Crystal record: AlIn3Bi4 (P-43m)

This crystal was modelled from InSb (F-43m) by replacing Sb by As, then replacing 25% of the In by Al in an ordered pattern, then replacing As by Bi.

Method
We optimised the atoms and lattice with plane-wave PBE in VASP, keeping the symmetry. For comparison we relaxed it with the machine-learned potential SevenNet-l3i5.

Computing times, on virtual CPUs of a shared server
Method | k-points | One run
PBE (VASP) | 4×4×4 | 2.7 min on 1 CPU
r2SCAN (VASP) | 4×4×4 | 5.3 min on 2 CPUs
HSEsol (VASP) | 2×2×2 | 3.3 min on 4 CPUs
SevenNet-l3i5 | n/a | under 1 s on 1 CPU
One run is the wall time to compute the 8-atom cell from scratch, at fixed geometry with those k-points, plus any analysis of its bands, orbitals and charges, which differs between methods.

Structure
Cubic, P-43m (No. 215), with a = 6.744 Å
Al 1a (0, 0, 0)
In 3c (0, 1/2, 1/2)
Bi 4e (0.241, 0.241, 0.241)

Properties
Property | Method and value
Formation energy (eV/atom) | PBE gives 0.027, SevenNet-l3i5 gives 0.033
Volume per atom (Å³) | PBE gives 38.34, SevenNet-l3i5 gives 38.88
Bulk modulus (GPa) | PBE gives 32, SevenNet-l3i5 gives 33
Highest TO phonon at Γ (cm⁻¹) | PBE gives 241, SevenNet-l3i5 gives 182

It has no band gap in PBE.

Stability
At 0 K, PBE finds no imaginary vibration at the zone centre. In PBE it is unstable against its elements.